Relaxed structures: HfZr2TiSi8

One point defect at a time was put into HfZr2TiSi8: Si vacancy (site 2 of 6); Ti-on-Si antisite (site 3 of 6); Ti-on-Zr antisite. The perfect cell has 24 atoms. Its lattice was held, and the atoms relaxed.

A neutral Si vacancy (site 2 of 6) in HfZr2TiSi8 (Cm), 24-atom cell, relaxed in PBE (VASP):
23
Lattice="0 7.3012 0 1.7986 0 7.1043 6.568 3.6506 -3.5521" pbc="T T T"
Hf 5.335 3.651 -2.27
Ti 5.316 7.301 -2.34
Si 3.317 5.51 -1.793
Si 3.317 9.092 -1.793
Si 6.381 5.512 -0.67
Si 6.381 9.09 -0.67
Si 3.769 3.651 0.015
Si 3.753 7.301 -0.041
Zr 1.688 1.836 0.525
Zr 1.688 5.465 0.525
Ti 6.19 3.651 1.222
Hf 6.253 7.301 1.318
Si 4.23 5.458 1.778
Si 4.23 9.145 1.778
Si 1.386 3.651 2.473
Si 1.322 7.301 2.525
Si 7.539 5.299 2.794
Si 7.539 9.303 2.794
Si 4.674 3.651 3.522
Si 4.664 7.301 3.591
Zr 2.579 1.85 4.068
Zr 2.579 5.452 4.068
Si 2.206 3.651 6.083

A neutral Ti-on-Si antisite (site 3 of 6) in HfZr2TiSi8 (Cm), 24-atom cell, relaxed in PBE (VASP):
24
Lattice="0 7.3012 0 1.7986 0 7.1043 6.568 3.6506 -3.5521" pbc="T T T"
Hf 5.372 3.546 -2.318
Ti 5.381 7.394 -2.322
Ti 3.461 5.563 -1.846
Si 3.312 9.066 -1.783
Si 6.238 5.469 -0.703
Si 6.47 9.125 -0.636
Si 3.783 3.656 -0.008
Si 3.782 7.331 0.019
Zr 1.695 1.816 0.528
Zr 1.671 5.474 0.578
Ti 6.237 3.653 1.272
Hf 6.251 7.28 1.271
Si 4.235 1.864 1.761
Si 4.252 5.425 1.77
Si 1.322 3.59 2.484
Si 1.339 7.355 2.52
Si 7.346 9.119 2.813
Si 7.288 5.47 2.95
Si 4.678 3.64 3.529
Si 4.647 7.35 3.509
Zr 2.566 5.465 4.025
Zr 2.596 1.832 4.059
Si 2.347 3.653 6.039
Si 2.333 7.288 6.011

A neutral Ti-on-Zr antisite in HfZr2TiSi8 (Cm), 24-atom cell, relaxed in PBE (VASP):
24
Lattice="0 7.3012 0 1.7986 0 7.1043 6.568 3.6506 -3.5521" pbc="T T T"
Hf 5.335 3.65 -2.296
Ti 5.311 7.303 -2.296
Si 3.329 5.499 -1.788
Si 6.431 5.473 -0.662
Si 6.442 9.129 -0.68
Si 3.785 3.648 0.01
Si 3.777 7.303 -0.038
Zr 1.701 1.819 0.513
Zr 1.698 5.481 0.515
Ti 6.205 3.645 1.267
Hf 6.223 7.307 1.264
Si 4.196 1.843 1.798
Si 4.221 5.453 1.767
Si 1.41 3.622 2.503
Si 1.425 7.331 2.535
Si 7.316 5.476 2.855
Si 7.349 9.125 2.861
Si 4.652 3.626 3.529
Si 4.656 7.325 3.566
Ti 2.635 1.831 4.059
Zr 2.608 5.469 4.064
Si 5.095 9.11 5.302
Si 2.309 3.618 6.003
Si 2.29 7.334 5.973
